Relaxed structures: Si5GeN8

Biaxial strain was applied to Si5GeN8 in the (100) plane. Positive strain is tensile. Indices refer to the conventional cell of the ordered crystal (Pm). On the hexagonal axes of the simpler crystal in which Ge and Si aren't told apart, (100) is of the type {10-10}. The atoms and the rest of the lattice relaxed, so that the only stress is the imposed one.

Si5GeN8 (Pm), -0.8% biaxial strain in the (100) plane, relaxed in PBEsol (VASP):
{"group": "Pm", "cell": {"a": 7.639, "b": 2.916, "c": 7.698, "beta": 119.44}, "sites": [["Ge", "1b", 0.8284, 0.5, 0.2311], ["N", "1a", 0.3254, 0, 0.0287], ["N", "1a", 0.3325, 0, 0.6679], ["N", "1a", 0.6983, 0, 0.6688], ["N", "1a", 0.9848, 0, 0.3035], ["N", "1b", 0.0273, 0.5, 0.6984], ["N", "1b", 0.3081, 0.5, 0.337], ["N", "1b", 0.6602, 0.5, 0.3354], ["N", "1b", 0.6617, 0.5, 0.9603], ["Si", "1a", 0.1722, 0, 0.7681], ["Si", "1a", 0.242, 0, 0.4131], ["Si", "1a", 0.5902, 0, 0.8217], ["Si", "1b", 0.4035, 0.5, 0.1732], ["Si", "1b", 0.7653, 0.5, 0.5928]]}

Si5GeN8 (Pm), -1.6% biaxial strain in the (100) plane, relaxed in PBEsol (VASP):
{"group": "Pm", "cell": {"a": 7.578, "b": 2.892, "c": 7.718, "beta": 119.09}, "sites": [["Ge", "1b", 0.8292, 0.5, 0.2302], ["N", "1a", 0.3233, 0, 0.028], ["N", "1a", 0.3332, 0, 0.6695], ["N", "1a", 0.6951, 0, 0.6657], ["N", "1a", 0.9868, 0, 0.3051], ["N", "1b", 0.0255, 0.5, 0.6978], ["N", "1b", 0.3108, 0.5, 0.3395], ["N", "1b", 0.6595, 0.5, 0.3337], ["N", "1b", 0.6645, 0.5, 0.9611], ["Si", "1a", 0.1713, 0, 0.7689], ["Si", "1a", 0.2448, 0, 0.4166], ["Si", "1a", 0.5912, 0, 0.8221], ["Si", "1b", 0.4024, 0.5, 0.1728], ["Si", "1b", 0.7626, 0.5, 0.5892]]}

Si5GeN8 (Pm), -2.4% biaxial strain in the (100) plane, other dimensions held, relaxed in PBEsol (VASP):
{"group": "Pm", "cell": {"a": 7.516, "b": 2.869, "c": 7.633, "beta": 119.19}, "sites": [["Ge", "1b", 0.8313, 0.5, 0.2324], ["N", "1a", 0.3221, 0, 0.0262], ["N", "1a", 0.3329, 0, 0.6695], ["N", "1a", 0.6944, 0, 0.6671], ["N", "1a", 0.9888, 0, 0.3052], ["N", "1b", 0.0236, 0.5, 0.6957], ["N", "1b", 0.313, 0.5, 0.3395], ["N", "1b", 0.6597, 0.5, 0.3336], ["N", "1b", 0.6637, 0.5, 0.9632], ["Si", "1a", 0.1693, 0, 0.7666], ["Si", "1a", 0.247, 0, 0.4165], ["Si", "1a", 0.5908, 0, 0.824], ["Si", "1b", 0.4026, 0.5, 0.1708], ["Si", "1b", 0.7608, 0.5, 0.5895]]}
